Relaxed structures: GeTe

In GeTe, every Ge atom was replaced by Zn, Cd or Hg. Each began in the structure of GeTe, and the atoms and the lattice relaxed within its symmetry.

GeTe (Fm-3m), unstable to distortion according to a learned potential, relaxed in LDA (VASP):
{"group": "Fm-3m", "cell": {"a": 5.867}, "sites": [["Ge", "4a", 0, 0, 0], ["Te", "4b", 0, 0, 0.5]]}

ZnTe (Fm-3m), unstable to distortion according to a learned potential, relaxed in LDA (VASP):
{"group": "Fm-3m", "cell": {"a": 5.611}, "sites": [["Te", "4b", 0, 0, 0.5], ["Zn", "4a", 0, 0, 0]]}

HgTe (Fm-3m), unstable to distortion according to a learned potential, relaxed in LDA (VASP):
{"group": "Fm-3m", "cell": {"a": 5.961}, "sites": [["Hg", "4a", 0, 0, 0], ["Te", "4b", 0, 0, 0.5]]}
